Relaxed structures: Mo3ReS8

Biaxial strain was applied to Mo3ReS8 in the (010) plane. Positive strain is tensile. Indices refer to the conventional cell of the ordered crystal (Pmm2). On the hexagonal axes of the simpler crystal in which Mo and Re aren't told apart, (010) is of the type {0001}. The atoms and the rest of the lattice relaxed, so that the only stress is the imposed one.

Mo3ReS8 (Pmm2), -1.5% biaxial strain in the (010) plane, relaxed in PBE+D3(BJ) (GPAW):
{"group": "Pmm2", "cell": {"a": 3.085, "b": 12.118, "c": 5.366}, "sites": [["Mo", "1a", 0, 0, 0.3342], ["Mo", "1c", 0.5, 0, 0.8336], ["Mo", "1d", 0.5, 0.5, 0.1834], ["Re", "1b", 0, 0.5, 0.6487], ["S", "2g", 0, 0.1311, 0.6671], ["S", "2g", 0, 0.3637, 0.3324], ["S", "2h", 0.5, 0.1309, 0.1667], ["S", "2h", 0.5, 0.3727, 0.8339]]}

Mo3ReS8 (Pmm2), -4.5% biaxial strain in the (010) plane, relaxed in PBE+D3(BJ) (GPAW):
{"group": "Pmm2", "cell": {"a": 2.991, "b": 12.275, "c": 5.203}, "sites": [["Mo", "1a", 0, 0, 0.3337], ["Mo", "1c", 0.5, 0, 0.8331], ["Mo", "1d", 0.5, 0.5, 0.1773], ["Re", "1b", 0, 0.5, 0.6556], ["S", "2g", 0, 0.1324, 0.6666], ["S", "2g", 0, 0.3633, 0.3335], ["S", "2h", 0.5, 0.1322, 0.1662], ["S", "2h", 0.5, 0.3688, 0.8339]]}

Mo3ReS8 (Pmm2), -4.5% biaxial strain in the (010) plane, other dimensions held, relaxed in PBE+D3(BJ) (GPAW):
{"group": "Pmm2", "cell": {"a": 2.991, "b": 12.037, "c": 5.203}, "sites": [["Mo", "1a", 0, 0, 0.3338], ["Mo", "1c", 0.5, 0, 0.8331], ["Mo", "1d", 0.5, 0.5, 0.1766], ["Re", "1b", 0, 0.5, 0.6563], ["S", "2g", 0, 0.1347, 0.6666], ["S", "2g", 0, 0.3612, 0.3335], ["S", "2h", 0.5, 0.1346, 0.1662], ["S", "2h", 0.5, 0.3664, 0.8339]]}
